Relaxed structures from a DFT study of interstitial Mo in InSb (F-43m)

They can include metastable forms and reference structures, such as a clean host or a free molecule. Learned potentials proposed many of the starting structures, and made any amorphous part.

A periodic cell (In27MoSb27, charge +4), relaxed in r2SCAN+rVV10:
55
Lattice="9.7811 0 -9.7811 0 9.7811 -9.7811 9.7811 9.7811 0" pbc="T T T"
Sb 11.466 11.453 -17.888
Sb 14.688 14.654 -17.941
Sb 17.924 17.914 -17.927
In 9.787 6.555 -16.278
In 13.006 9.757 -16.273
In 16.292 13.055 -16.292
Sb 14.7 11.375 -14.704
Sb 17.936 14.656 -14.689
Sb 14.644 17.857 -14.651
Sb 11.413 8.134 -14.648
Sb 8.18 11.447 -14.601
Sb 11.508 14.728 -14.552
In 9.781 9.744 -13.051
In 9.798 3.281 -13.034
In 13.031 6.512 -13.03
In 6.663 6.571 -13.035
In 16.276 9.756 -13.01
In 13.038 12.839 -13.028
Mo 13.032 16.33 -13.027
Sb 17.89 11.448 -11.465
Sb 14.556 14.708 -11.503
Sb 11.415 4.884 -11.416
Sb 14.651 8.133 -11.418
Sb 4.912 11.402 -11.37
Sb 11.363 11.366 -11.372
Sb 8.115 14.639 -11.377
Sb 11.396 17.844 -11.417
Sb 8.17 8.18 -11.343
In 13.036 3.279 -9.799
In 9.789 6.472 -9.792
In 16.281 6.553 -9.788
In 13.05 9.745 -9.791
In 9.778 13.049 -9.778
In 9.67 0.199 -9.656
In 6.556 3.264 -9.713
In 6.543 9.808 -9.739
In 3.241 6.572 -9.606
Sb 11.342 8.18 -8.177
Sb 14.595 11.433 -8.171
Sb 8.14 4.93 -8.132
Sb 4.93 8.193 -8.108
Sb 8.144 11.46 -8.14
Sb 11.374 14.644 -8.121
In 13.05 6.582 -6.675
In 6.626 0.189 -6.613
In 3.255 3.272 -6.479
In 9.748 3.284 -6.54
In 6.486 6.488 -6.488
In 9.747 9.807 -6.54
Sb 4.866 4.887 -4.868
Sb 8.108 8.189 -4.936
Sb 11.373 11.399 -4.907
In 6.48 3.269 -3.26
In 3.245 0.098 -3.235
In 9.597 6.57 -3.236

A periodic cell (In27MoSb27, charge +2, atomic moments summing to 3.2 μB), relaxed in r2SCAN+rVV10:
55
Lattice="9.7811 0 -9.7811 0 9.7811 -9.7811 9.7811 9.7811 0" pbc="T T T"
Sb 11.458 11.46 -17.871
Sb 14.683 14.654 -17.923
Sb 17.915 17.932 -17.917
In 9.768 6.523 -16.292
In 16.287 13.026 -16.286
Sb 14.735 18.001 -14.752
Sb 11.4 8.122 -14.665
Sb 14.703 11.316 -14.704
Sb 17.918 14.655 -14.681
Sb 8.196 11.463 -14.601
Sb 11.51 14.662 -14.563
In 6.544 6.537 -13.071
In 9.78 3.288 -13.032
In 13.032 6.511 -13.033
In 9.757 9.717 -13.041
In 13.029 12.8 -13.034
Mo 13.064 16.568 -12.994
Sb 17.865 11.461 -11.452
Sb 14.569 14.633 -11.49
Sb 11.4 4.898 -11.404
Sb 8.116 8.135 -11.389
Sb 14.663 8.124 -11.404
Sb 11.356 11.317 -11.362
Sb 4.896 11.42 -11.38
Sb 8.142 14.657 -11.379
Sb 11.303 18.004 -11.327
In 6.513 3.316 -9.755
In 13.034 3.291 -9.785
In 9.775 6.522 -9.782
In 16.292 6.524 -9.77
In 13.045 9.725 -9.762
In 6.523 9.79 -9.761
In 9.773 13.024 -9.772
In 9.658 0.214 -9.655
In 3.208 6.548 -9.735
Sb 4.898 8.137 -8.162
Sb 14.603 11.459 -8.187
Sb 8.151 4.919 -8.133
Sb 11.385 8.14 -8.132
Sb 8.139 11.419 -8.137
Sb 11.38 14.659 -8.148
In 6.619 0.217 -6.61
In 13.066 6.536 -6.561
In 3.239 3.29 -6.495
In 9.789 3.318 -6.497
In 6.502 6.519 -6.503
In 3.243 9.721 -6.525
In 9.766 9.786 -6.522
Sb 4.88 4.893 -4.88
Sb 8.16 8.136 -4.901
Sb 11.379 11.418 -4.895
In 3.249 0.098 -3.246
In 6.498 3.287 -3.24
In 9.73 6.528 -3.222
In 6.528 9.721 -3.243

A periodic cell (In27MoSb27, atomic moments summing to 3.1 μB), relaxed in r2SCAN+rVV10:
55
Lattice="9.7811 0 -9.7811 0 9.7811 -9.7811 9.7811 9.7811 0" pbc="T T T"
Sb 14.812 14.587 -18.082
Sb 11.421 11.526 -17.816
Sb 17.816 17.935 -17.812
Sb 14.796 11.289 -14.767
Sb 18.06 14.598 -14.762
Sb 11.418 8.155 -14.674
Sb 8.138 11.417 -14.656
Sb 11.694 14.689 -14.704
Sb 14.583 17.746 -14.596
In 6.712 6.455 -13.122
In 13.164 12.86 -13.142
In 9.786 9.791 -13.046
In 6.5 13.025 -13.03
In 9.846 16.329 -12.985
In 12.935 19.482 -12.928
Mo 12.688 16.414 -12.745
Sb 14.653 14.717 -11.611
Sb 11.448 11.417 -11.452
Sb 8.195 14.654 -11.463
Sb 11.424 4.888 -11.421
Sb 8.171 8.148 -11.419
Sb 14.676 8.149 -11.416
Sb 4.874 11.35 -11.436
Sb 17.825 11.516 -11.41
Sb 11.093 18.204 -11.165
In 6.41 3.385 -9.766
In 9.783 6.509 -9.787
In 6.518 9.761 -9.785
In 13.043 9.791 -9.792
In 9.815 13.039 -9.812
In 12.924 16.401 -9.849
In 9.501 0.297 -9.475
Sb 4.869 8.116 -8.201
Sb 11.428 8.137 -8.177
Sb 8.219 11.355 -8.192
Sb 11.445 14.675 -8.198
Sb 8.147 4.905 -8.141
Sb 14.648 11.42 -8.144
In 13.163 6.442 -6.761
In 0.06 6.537 -6.576
In 3.258 9.743 -6.564
In 6.594 12.998 -6.574
In 6.514 6.543 -6.533
In 9.808 9.739 -6.5
In 13.027 13.041 -6.513
In 6.383 0.011 -6.386
In 9.78 3.39 -6.394
Sb 4.897 4.886 -4.901
Sb 8.195 8.096 -4.878
Sb 11.446 11.356 -4.876
In 3.277 6.516 -3.275
In 0.046 3.212 -3.247
In 6.586 9.722 -3.244
In 6.607 6.54 -0.079
In 3.257 3.222 -0.038

A periodic cell (In27MoSb27, charge -2), relaxed in r2SCAN+rVV10:
55
Lattice="9.7811 0 -9.7811 0 9.7811 -9.7811 9.7811 9.7811 0" pbc="T T T"
In 9.864 9.861 -19.544
Sb 11.42 11.505 -17.861
Sb 14.735 14.546 -17.882
Sb 18.024 17.938 -17.925
In 6.582 9.527 -16.039
In 13.898 14.582 -15.163
Sb 13.805 17.79 -15.216
Sb 17.894 14.738 -14.856
Sb 11.481 8.223 -14.696
Sb 8.231 11.48 -14.75
Sb 14.714 11.582 -14.685
Sb 11.311 14.201 -13.792
In 16.269 16.897 -13.845
In 9.976 10.017 -13.07
In 9.681 3.41 -13.045
Mo 13.562 16.068 -12.905
In 13.979 13.407 -11.994
Sb 8.228 8.198 -11.675
Sb 11.22 17.988 -11.696
Sb 4.806 11.362 -11.553
Sb 11.406 4.956 -11.412
Sb 14.623 8.257 -11.385
Sb 17.964 11.401 -11.433
Sb 11.674 11.546 -11.383
Sb 7.946 14.689 -11.35
Sb 5.62 6.376 -11.082
In 12.606 16.079 -10.143
In 6.395 9.623 -9.982
In 16.048 12.949 -9.956
In 9.72 12.964 -9.939
In 9.742 6.623 -9.759
In 16.209 6.631 -9.69
In 12.89 9.71 -9.574
Sb 4.601 8.035 -8.391
Sb 8.221 11.128 -8.393
Sb 8.068 4.785 -8.329
Sb 11.365 14.515 -8.209
Sb 14.783 11.198 -8.026
Sb 11.622 7.791 -7.895
In 6.372 6.465 -6.787
In 6.757 12.807 -6.732
In 0.138 6.51 -6.572
In 9.852 9.591 -6.649
In 13.077 12.907 -6.568
In 3.357 9.855 -6.528
In 9.903 3.609 -6.444
Sb 7.973 8.111 -5.101
Sb 4.844 4.882 -4.972
Sb 11.178 11.508 -5.008
In 12.905 9.877 -3.481
In 9.483 6.481 -3.368
In 6.5 3.237 -3.346
In 3.303 6.556 -3.268
In 6.54 9.809 -3.324
In 3.251 3.246 -0.042

A periodic cell (In27MoSb27, charge -2, atomic moments summing to 1.7 μB), relaxed in r2SCAN+rVV10:
55
Lattice="9.7811 0 -9.7811 0 9.7811 -9.7811 9.7811 9.7811 0" pbc="T T T"
Sb 14.8 14.422 -18.155
Sb 11.429 11.471 -17.926
Sb 17.965 17.966 -17.872
In 13.104 9.941 -16.2
In 6.516 9.476 -15.915
In 13.733 14.954 -15.682
Sb 13.711 17.938 -15.254
Sb 8.216 11.475 -14.778
Sb 17.88 14.861 -14.836
Sb 11.438 8.254 -14.658
Sb 14.819 11.513 -14.597
Sb 11.243 14.159 -14.088
In 16.094 16.821 -13.699
Mo 13.447 15.905 -13.239
In 13.043 6.551 -13.055
In 19.348 13.208 -13.061
In 9.834 9.958 -13.009
In 13.602 13.149 -12.538
Sb 8.078 8.172 -11.643
Sb 4.877 11.365 -11.585
Sb 11.331 4.956 -11.452
Sb 14.638 8.199 -11.391
Sb 17.86 11.431 -11.415
Sb 8.097 14.726 -11.388
Sb 11.359 17.957 -11.443
Sb 11.633 11.423 -11.339
Sb 15.21 15.328 -11.159
In 6.514 9.765 -9.902
In 9.856 13.075 -9.886
In 9.761 0.075 -9.761
In 3.271 6.626 -9.751
In 16.306 6.622 -9.751
In 9.681 6.652 -9.802
In 15.994 12.902 -9.807
In 12.947 9.647 -9.566
Sb 8.051 4.805 -8.334
Sb 8.298 11.292 -8.306
Sb 11.51 14.636 -8.196
Sb 4.884 8.292 -8.11
Sb 11.581 7.777 -7.94
Sb 14.722 11.174 -7.948
In 9.898 9.634 -6.659
In 9.827 3.493 -6.598
In 0.162 6.548 -6.595
In 6.495 6.462 -6.649
In 6.746 12.925 -6.639
In 13.051 12.945 -6.506
Sb 8.153 8.097 -5.015
Sb 4.867 4.895 -4.925
Sb 11.157 11.533 -4.945
In 12.837 9.895 -3.379
In 6.581 3.283 -3.335
In 9.73 6.519 -3.308
In 6.584 9.702 -3.311
In 3.185 3.182 -0.193

A periodic cell (In27MoSb27, charge -3, atomic moments summing to 2.2 μB), relaxed in r2SCAN+rVV10:
55
Lattice="9.7811 0 -9.7811 0 9.7811 -9.7811 9.7811 9.7811 0" pbc="T T T"
Sb 14.748 14.555 -18.021
Sb 11.433 11.53 -17.884
Sb 17.974 17.996 -17.887
In 13.132 9.916 -16.253
In 6.547 9.476 -15.9
In 13.892 14.579 -15.33
Sb 13.771 17.785 -15.235
Sb 17.875 14.795 -14.902
Sb 11.434 8.262 -14.691
Sb 8.232 11.494 -14.737
Sb 14.77 11.609 -14.69
Sb 11.312 14.214 -13.879
In 16.2 16.851 -13.739
In 13.051 6.589 -13.066
In 19.399 13.223 -13.082
In 9.868 9.959 -12.991
Mo 13.532 15.957 -13.033
In 13.876 13.175 -12.23
Sb 8.146 8.142 -11.639
Sb 4.803 11.345 -11.613
Sb 11.26 17.996 -11.517
Sb 11.376 4.96 -11.444
Sb 14.616 8.261 -11.385
Sb 17.887 11.445 -11.447
Sb 11.619 11.467 -11.362
Sb 7.995 14.73 -11.402
Sb 5.659 5.778 -11.036
In 6.409 9.658 -9.987
In 9.749 13.014 -9.955
In 12.924 16.275 -9.956
In 16.008 12.934 -9.872
In 9.73 6.619 -9.752
In 9.78 0.126 -9.738
In 16.267 6.652 -9.734
In 12.905 9.709 -9.551
Sb 8.242 11.18 -8.426
Sb 8.104 4.777 -8.27
Sb 11.42 14.592 -8.27
Sb 4.725 8.189 -8.241
Sb 14.762 11.196 -7.967
Sb 11.599 7.806 -7.91
In 6.766 12.857 -6.782
In 6.435 6.482 -6.729
In 9.847 9.631 -6.67
In 0.148 6.543 -6.617
In 13.035 12.952 -6.577
In 9.909 3.568 -6.446
Sb 8.053 8.123 -5.056
Sb 4.829 4.909 -4.971
Sb 11.168 11.517 -4.99
In 12.841 9.815 -3.468
In 6.506 3.269 -3.354
In 9.612 6.529 -3.341
In 6.525 9.786 -3.347
In 3.251 3.233 -0.119

A periodic cell (In27MoSb27, charge -1, atomic moments summing to 0.8 μB), relaxed in r2SCAN+rVV10:
55
Lattice="9.7811 0 -9.7811 0 9.7811 -9.7811 9.7811 9.7811 0" pbc="T T T"
Sb 14.914 14.496 -18.225
Sb 11.422 11.6 -17.768
Sb 17.763 17.996 -17.746
In 9.838 13.304 -16.057
In 16.001 19.487 -15.992
Sb 18.237 14.488 -14.878
Sb 11.438 8.208 -14.669
Sb 8.117 11.437 -14.711
Sb 14.771 11.368 -14.743
Sb 11.789 14.971 -14.634
Sb 14.498 17.4 -14.507
In 6.926 6.337 -13.245
In 9.788 9.867 -13.053
In 13.158 13.019 -13.113
In 9.784 16.214 -12.884
In 12.987 19.395 -12.947
Mo 12.587 16.66 -12.6
Sb 14.644 14.974 -11.719
Sb 8.206 8.132 -11.489
Sb 4.864 11.307 -11.475
Sb 11.468 11.478 -11.46
Sb 11.435 4.904 -11.43
Sb 14.687 8.207 -11.432
Sb 17.798 11.586 -11.392
Sb 8.119 14.578 -11.399
Sb 10.931 18.212 -11.15
In 6.309 3.513 -9.811
In 9.776 6.522 -9.784
In 6.466 9.653 -9.843
In 13.072 9.87 -9.785
In 9.758 12.957 -9.763
In 12.763 16.294 -9.839
In 9.454 0.394 -9.405
Sb 4.783 8.049 -8.237
Sb 11.497 8.123 -8.225
Sb 8.203 11.182 -8.193
Sb 8.156 4.896 -8.14
Sb 14.711 11.445 -8.105
Sb 11.384 14.598 -8.141
In 13.264 6.347 -6.947
In 0.092 6.604 -6.602
In 6.505 6.554 -6.555
In 3.293 9.778 -6.577
In 6.642 12.944 -6.62
In 9.861 9.64 -6.471
In 13.028 13.007 -6.492
Sb 4.89 4.893 -4.903
Sb 11.5 11.284 -4.864
Sb 8.195 8.039 -4.841
In 6.479 3.216 -3.269
In 3.29 6.543 -3.277
In 6.611 9.772 -3.275
In 0.12 3.152 -3.236
In 3.25 3.181 -0.091
In 6.633 6.612 -0.09

A periodic cell (In27MoSb27, charge -1, atomic moments summing to 2.3 μB), relaxed in r2SCAN+rVV10:
55
Lattice="9.7811 0 -9.7811 0 9.7811 -9.7811 9.7811 9.7811 0" pbc="T T T"
Sb 14.87 14.488 -18.212
Sb 11.414 11.566 -17.779
Sb 17.733 17.957 -17.719
In 9.84 13.272 -16.085
In 15.99 19.488 -15.986
Sb 18.213 14.483 -14.834
Sb 11.435 8.192 -14.67
Sb 8.123 11.423 -14.71
Sb 14.778 11.354 -14.749
Sb 11.741 14.91 -14.663
Sb 14.565 17.424 -14.549
In 6.917 6.345 -13.201
In 9.798 9.86 -13.056
In 13.165 13.006 -13.135
In 12.95 19.405 -12.971
In 9.81 16.287 -12.866
Mo 12.608 16.664 -12.627
Sb 14.647 14.924 -11.683
Sb 8.215 8.144 -11.473
Sb 4.869 11.29 -11.5
Sb 11.47 11.482 -11.468
Sb 11.441 4.89 -11.432
Sb 14.687 8.193 -11.428
Sb 17.792 11.568 -11.378
Sb 8.137 14.602 -11.421
Sb 10.959 18.268 -11.098
In 9.79 6.518 -9.79
In 6.481 9.678 -9.838
In 13.069 9.864 -9.798
In 9.774 12.989 -9.78
In 16.093 13.278 -9.813
In 12.774 16.366 -9.832
In 9.411 0.355 -9.372
Sb 4.816 8.068 -8.224
Sb 11.487 8.137 -8.223
Sb 8.209 11.229 -8.205
Sb 11.397 14.628 -8.155
Sb 8.162 4.897 -8.149
Sb 14.704 11.432 -8.114
In 13.237 6.36 -6.926
In 6.522 6.549 -6.552
In 0.077 6.578 -6.584
In 3.291 9.767 -6.57
In 6.631 12.96 -6.614
In 9.849 9.668 -6.487
In 13.033 13.023 -6.513
Sb 4.897 4.892 -4.909
Sb 11.494 11.304 -4.885
Sb 8.204 8.059 -4.85
In 6.492 3.219 -3.272
In 3.293 6.535 -3.279
In 6.608 9.762 -3.268
In 0.112 3.136 -3.223
In 3.245 3.148 -0.101
In 6.62 6.584 -0.084

A periodic cell (In27MoSb27, charge +1, atomic moments summing to 2.5 μB), relaxed in r2SCAN+rVV10:
55
Lattice="9.7811 0 -9.7811 0 9.7811 -9.7811 9.7811 9.7811 0" pbc="T T T"
In 16.317 16.322 -19.525
Sb 14.702 14.616 -17.952
Sb 11.446 11.484 -17.86
Sb 17.92 18.001 -17.919
In 19.524 16.32 -16.315
In 9.849 13.157 -16.222
Sb 14.82 17.883 -14.884
Sb 11.389 8.126 -14.674
Sb 14.681 11.336 -14.688
Sb 17.95 14.622 -14.694
Sb 8.21 11.49 -14.616
Sb 11.541 14.764 -14.524
In 16.35 16.301 -13.114
In 13.028 6.521 -13.032
In 9.755 9.736 -13.042
In 3.302 9.778 -12.979
In 13.033 12.873 -13.03
Mo 13.067 16.78 -12.997
Sb 14.557 14.715 -11.501
Sb 11.396 4.899 -11.404
Sb 8.115 8.131 -11.411
Sb 14.669 8.124 -11.394
Sb 11.374 11.339 -11.381
Sb 4.891 11.414 -11.388
Sb 17.857 11.482 -11.447
Sb 8.103 14.611 -11.357
Sb 11.174 17.879 -11.253
In 13.032 3.276 -9.797
In 6.485 3.36 -9.792
In 9.756 6.519 -9.779
In 13.043 9.741 -9.764
In 6.51 9.775 -9.773
In 9.771 12.999 -9.763
In 9.704 0.232 -9.698
In 12.94 16.31 -9.709
Sb 4.874 8.13 -8.168
Sb 14.613 11.483 -8.204
Sb 8.156 4.895 -8.126
Sb 11.387 8.137 -8.146
Sb 8.152 11.367 -8.127
Sb 11.365 14.625 -8.112
In 6.584 0.24 -6.574
In 13.085 6.507 -6.623
In 3.235 3.257 -6.476
In 6.499 6.514 -6.524
In 3.24 9.735 -6.529
In 9.799 9.773 -6.48
In 6.516 12.999 -6.507
Sb 4.873 4.896 -4.885
Sb 8.136 8.13 -4.895
Sb 11.441 11.363 -4.837
In 0.026 3.258 -3.26
In 6.482 3.271 -3.252
In 9.654 6.493 -3.199
In 6.52 9.738 -3.24

A periodic cell (In27MoSb27, charge +1, atomic moments summing to 3.9 μB), relaxed in r2SCAN+rVV10:
55
Lattice="9.7811 0 -9.7811 0 9.7811 -9.7811 9.7811 9.7811 0" pbc="T T T"
Sb 11.449 11.453 -17.885
Sb 14.685 14.669 -17.919
Sb 17.919 17.926 -17.918
In 13.069 16.318 -16.309
In 19.548 16.299 -16.288
Sb 11.398 8.132 -14.663
Sb 14.679 11.36 -14.685
Sb 17.895 14.67 -14.683
Sb 14.723 18.043 -14.744
Sb 8.179 11.453 -14.609
Sb 11.445 14.662 -14.632
In 16.274 16.301 -13.063
In 9.764 3.295 -13.04
In 13.03 6.512 -13.031
In 9.767 9.739 -13.029
In 13.034 12.922 -13.029
In 9.768 16.317 -13.002
Mo 13.078 16.486 -12.978
Sb 11.396 4.897 -11.401
Sb 8.111 8.132 -11.413
Sb 14.661 8.137 -11.404
Sb 4.886 11.426 -11.395
Sb 11.377 11.363 -11.382
Sb 17.9 11.435 -11.436
Sb 14.655 14.604 -11.4
Sb 8.156 14.671 -11.386
Sb 11.319 18.043 -11.332
In 13.043 3.291 -9.779
In 9.778 6.54 -9.786
In 16.294 6.524 -9.777
In 6.501 9.773 -9.783
In 13.038 9.75 -9.768
In 9.762 13.015 -9.767
In 12.994 16.297 -9.778
In 9.69 0.143 -9.664
In 6.566 3.248 -9.711
Sb 4.869 8.134 -8.171
Sb 8.129 11.391 -8.151
Sb 14.622 11.437 -8.158
Sb 11.374 14.667 -8.156
Sb 8.152 4.939 -8.129
Sb 11.399 8.146 -8.131
In 6.614 0.146 -6.585
In 3.236 3.291 -6.507
In 9.757 3.28 -6.522
In 6.494 6.542 -6.503
In 3.249 9.739 -6.517
In 9.769 9.784 -6.517
In 6.51 13.015 -6.518
Sb 4.88 4.896 -4.883
Sb 8.158 8.144 -4.886
Sb 11.373 11.437 -4.898
In 3.238 0.073 -3.26
In 6.504 3.291 -3.235
In 6.518 9.747 -3.248

A periodic cell (In27MoSb27, charge +3, atomic moments summing to 2.6 μB), relaxed in r2SCAN+rVV10:
55
Lattice="9.7811 0 -9.7811 0 9.7811 -9.7811 9.7811 9.7811 0" pbc="T T T"
Sb 11.47 11.457 -17.878
Sb 14.686 14.66 -17.923
Sb 17.913 17.92 -17.919
In 9.772 6.535 -16.284
In 16.282 13.034 -16.284
Sb 11.406 8.12 -14.658
Sb 14.714 11.302 -14.714
Sb 17.913 14.666 -14.689
Sb 14.684 17.956 -14.71
Sb 8.189 11.463 -14.591
Sb 11.532 14.662 -14.536
In 9.778 3.306 -13.034
In 6.581 6.525 -13.029
In 13.032 6.506 -13.03
In 9.76 9.713 -13.049
In 13.028 12.745 -13.04
Mo 13.055 16.519 -13.003
Sb 17.875 11.454 -11.467
Sb 14.539 14.632 -11.525
Sb 11.4 4.899 -11.404
Sb 14.66 8.119 -11.409
Sb 8.121 8.157 -11.375
Sb 11.349 11.304 -11.355
Sb 4.909 11.439 -11.37
Sb 8.147 14.663 -11.372
Sb 11.353 17.958 -11.369
In 13.036 3.302 -9.786
In 9.782 6.525 -9.793
In 16.287 6.528 -9.778
In 13.05 9.714 -9.769
In 6.532 9.811 -9.753
In 9.784 13.032 -9.777
In 6.54 3.286 -9.726
In 3.255 6.533 -9.688
In 9.653 0.209 -9.643
Sb 4.917 8.159 -8.153
Sb 14.583 11.451 -8.178
Sb 8.148 4.944 -8.136
Sb 11.367 8.158 -8.138
Sb 8.143 11.445 -8.138
Sb 11.374 14.67 -8.145
In 6.63 0.215 -6.618
In 13.03 6.528 -6.602
In 3.234 3.304 -6.49
In 9.764 3.301 -6.525
In 6.496 6.52 -6.492
In 3.235 9.715 -6.521
In 9.758 9.806 -6.529
Sb 4.878 4.896 -4.878
Sb 8.158 8.152 -4.914
Sb 11.366 11.436 -4.902
In 9.696 6.52 -3.252
In 3.251 0.147 -3.244
In 6.5 3.303 -3.24
In 6.526 9.712 -3.238

A periodic cell (In27MoSb27, charge +3, atomic moments summing to 2.6 μB), relaxed in r2SCAN+rVV10:
55
Lattice="9.7811 0 -9.7811 0 9.7811 -9.7811 9.7811 9.7811 0" pbc="T T T"
Sb 17.844 17.982 -18.033
Sb 11.467 11.412 -17.87
Sb 14.68 14.575 -17.87
In 9.829 13.033 -16.261
In 13.088 16.262 -16.279
In 6.566 9.769 -16.131
Sb 11.396 8.149 -14.687
Sb 14.654 11.365 -14.658
Sb 17.873 14.648 -14.704
Sb 8.224 11.416 -14.618
Sb 11.441 14.669 -14.649
Sb 14.687 17.875 -14.632
In 6.546 6.494 -12.997
In 3.305 9.747 -13.006
In 9.792 9.729 -12.998
In 6.526 12.976 -13.001
In 13.047 13.013 -13.046
In 9.802 16.263 -13.013
Sb 8.176 8.098 -11.388
Sb 4.928 11.345 -11.383
Sb 11.455 11.36 -11.422
Sb 18.016 11.351 -11.409
Sb 8.226 14.564 -11.421
Sb 14.674 14.624 -11.42
Sb 11.457 17.869 -11.416
Sb 11.463 4.857 -11.347
Sb 14.765 8.018 -11.333
Mo 16.198 9.924 -9.889
In 6.542 3.32 -9.77
In 3.304 6.487 -9.77
In 9.793 6.487 -9.767
In 6.54 9.707 -9.767
In 12.995 9.728 -9.761
In 9.803 12.921 -9.765
In 3.316 12.972 -9.772
In 0.179 9.756 -9.747
In 6.592 16.058 -9.731
Sb 11.373 14.659 -8.212
Sb 8.198 4.846 -8.117
Sb 4.914 8.094 -8.141
Sb 11.437 8.075 -8.12
Sb 8.167 11.322 -8.147
Sb 14.681 11.357 -8.073
In 6.549 6.491 -6.528
In 3.298 9.715 -6.525
In 9.787 9.716 -6.524
In 6.547 12.922 -6.518
In 9.782 16.277 -6.506
In 3.144 3.38 -6.413
Sb 4.961 4.855 -4.866
Sb 8.181 8.084 -4.875
Sb 11.424 11.314 -4.884
In 0.124 3.384 -3.377
In 3.209 6.461 -3.333
In 6.54 9.752 -3.33

A periodic cell (In27MoSb27, charge +2, atomic moments summing to 3.2 μB), relaxed in r2SCAN+rVV10:
55
Lattice="9.7811 0 -9.7811 0 9.7811 -9.7811 9.7811 9.7811 0" pbc="T T T"
Sb 18.035 17.971 -17.959
Sb 11.431 11.434 -17.866
Sb 14.705 14.602 -17.87
Mo 16.143 16.558 -16.42
Sb 17.802 14.704 -14.775
Sb 11.402 8.143 -14.624
Sb 14.619 11.34 -14.62
Sb 8.151 11.406 -14.639
Sb 11.402 14.657 -14.649
Sb 14.616 17.983 -14.525
In 19.497 13.093 -13.073
In 9.778 9.784 -13.014
In 13.032 13.039 -13.028
In 6.505 6.52 -12.932
Sb 17.853 11.444 -11.458
Sb 11.365 4.9 -11.428
Sb 8.173 8.147 -11.381
Sb 14.637 8.135 -11.38
Sb 4.919 11.434 -11.353
Sb 11.394 11.426 -11.403
Sb 14.641 14.648 -11.38
Sb 8.142 14.654 -11.389
Sb 11.385 17.91 -11.397
In 9.853 0.187 -9.879
In 12.98 3.272 -9.807
In 3.253 6.524 -9.758
In 6.499 9.73 -9.763
In 13.008 9.786 -9.782
In 9.765 13.033 -9.764
In 6.502 3.264 -9.747
In 9.773 6.501 -9.746
Sb 8.176 11.336 -8.172
Sb 14.642 11.395 -8.151
Sb 11.417 14.639 -8.156
Sb 8.134 4.879 -8.136
Sb 4.881 8.121 -8.128
Sb 11.421 8.13 -8.148
In 6.503 0.072 -6.505
In 3.268 3.262 -6.505
In 9.754 3.274 -6.499
In 0.078 6.515 -6.519
In 6.505 6.493 -6.506
In 13.007 6.556 -6.454
In 3.245 9.729 -6.51
In 9.77 9.713 -6.508
In 6.507 12.835 -6.508
Sb 4.879 4.878 -4.874
Sb 8.13 8.115 -4.881
Sb 11.334 11.446 -4.937
In 6.51 3.269 -3.251
In 9.758 6.509 -3.251
In 3.261 6.5 -3.244
In 6.504 9.717 -3.246
In 3.12 0.189 -3.143
In 6.548 6.557 -0.018

A periodic cell (In27MoSb27, charge +1, atomic moments summing to 3.9 μB), relaxed in r2SCAN+rVV10:
55
Lattice="9.7811 0 -9.7811 0 9.7811 -9.7811 9.7811 9.7811 0" pbc="T T T"
Sb 17.896 17.965 -17.969
Sb 11.353 11.36 -17.899
Sb 14.65 14.691 -17.928
In 12.996 9.751 -16.269
Sb 17.86 14.669 -14.79
Sb 8.123 11.396 -14.684
Sb 11.395 14.655 -14.675
Sb 14.642 17.945 -14.686
Sb 11.35 8.065 -14.629
Sb 14.622 11.364 -14.631
In 9.775 3.311 -13.069
In 6.496 6.562 -13.044
In 9.746 9.816 -13.017
In 6.512 13.018 -13.032
In 13.024 13.05 -13.033
Mo 9.617 6.403 -12.86
Sb 11.525 4.853 -11.364
Sb 14.687 8.176 -11.393
Sb 4.855 11.384 -11.433
Sb 11.409 11.407 -11.405
Sb 17.936 11.46 -11.436
Sb 8.131 14.659 -11.422
Sb 14.682 14.676 -11.435
Sb 11.382 17.923 -11.43
Sb 8.065 8.255 -11.318
In 9.786 6.521 -9.765
In 13.03 9.781 -9.773
In 9.751 13.027 -9.801
In 16.292 13.05 -9.792
In 6.518 16.287 -9.79
In 13.022 16.288 -9.831
In 3.3 12.933 -9.676
In 6.372 9.844 -9.639
Sb 8.153 4.883 -8.171
Sb 14.66 11.421 -8.167
Sb 11.412 14.644 -8.2
Sb 4.819 8.08 -8.102
Sb 11.403 8.16 -8.146
Sb 8.149 11.407 -8.132
In 6.406 12.952 -6.557
In 9.758 16.292 -6.64
In 9.753 3.259 -6.512
In 6.546 6.505 -6.519
In 13.01 6.519 -6.51
In 9.775 9.774 -6.501
In 16.269 9.786 -6.534
In 13.033 13.045 -6.539
Sb 4.912 4.859 -4.915
Sb 8.143 8.146 -4.886
Sb 11.393 11.441 -4.905
In 3.359 6.506 -3.254
In 9.764 6.501 -3.271
In 12.99 9.775 -3.281
In 6.546 9.787 -3.246
In 9.756 9.789 -0.047

A periodic cell (In27MoSb27, charge +1, atomic moments summing to 3.9 μB), relaxed in r2SCAN+rVV10:
55
Lattice="9.7811 0 -9.7811 0 9.7811 -9.7811 9.7811 9.7811 0" pbc="T T T"
Sb 11.432 11.377 -17.99
Sb 17.909 17.878 -17.964
Sb 14.486 14.82 -17.798
In 16.238 13.046 -16.327
Sb 8.204 11.344 -14.764
Sb 11.42 8.098 -14.732
Sb 14.645 11.384 -14.72
Sb 17.909 14.636 -14.709
Sb 11.327 14.625 -14.622
Sb 14.695 17.955 -14.629
In 9.806 9.732 -13.1
In 16.254 9.766 -13.059
In 13.049 13.015 -13.068
In 16.298 16.25 -13.05
Sb 8.197 8.09 -11.469
Sb 14.637 8.102 -11.451
Sb 11.431 11.348 -11.468
Sb 4.954 11.361 -11.498
Sb 11.419 4.838 -11.443
Sb 17.909 11.371 -11.446
Sb 8.128 14.604 -11.441
Sb 14.662 14.633 -11.43
Sb 11.394 17.904 -11.381
In 9.787 6.452 -9.806
In 16.227 6.504 -9.775
In 6.568 9.69 -9.836
In 13.04 9.739 -9.801
In 19.522 9.763 -9.789
In 3.281 13.028 -9.798
In 9.844 12.991 -9.834
In 16.294 12.998 -9.812
In 13.047 16.256 -9.792
Mo 6.309 13.155 -9.617
Sb 8.139 4.847 -8.19
Sb 4.896 8.128 -8.196
Sb 11.345 8.158 -8.188
Sb 8.173 11.372 -8.191
Sb 14.659 11.374 -8.186
Sb 11.399 14.643 -8.173
In 9.81 3.237 -6.597
In 6.508 6.483 -6.575
In 3.258 9.745 -6.568
In 16.288 9.748 -6.57
In 13.038 13.009 -6.564
In 9.767 9.745 -6.47
In 9.758 16.264 -6.55
In 12.844 6.68 -6.328
Sb 4.879 4.862 -4.942
Sb 8.084 8.12 -4.905
Sb 11.398 11.416 -4.906
In 6.566 3.21 -3.415
In 3.244 6.47 -3.302
In 12.972 9.754 -3.267
In 9.747 13.022 -3.277
In 9.742 6.559 -3.249
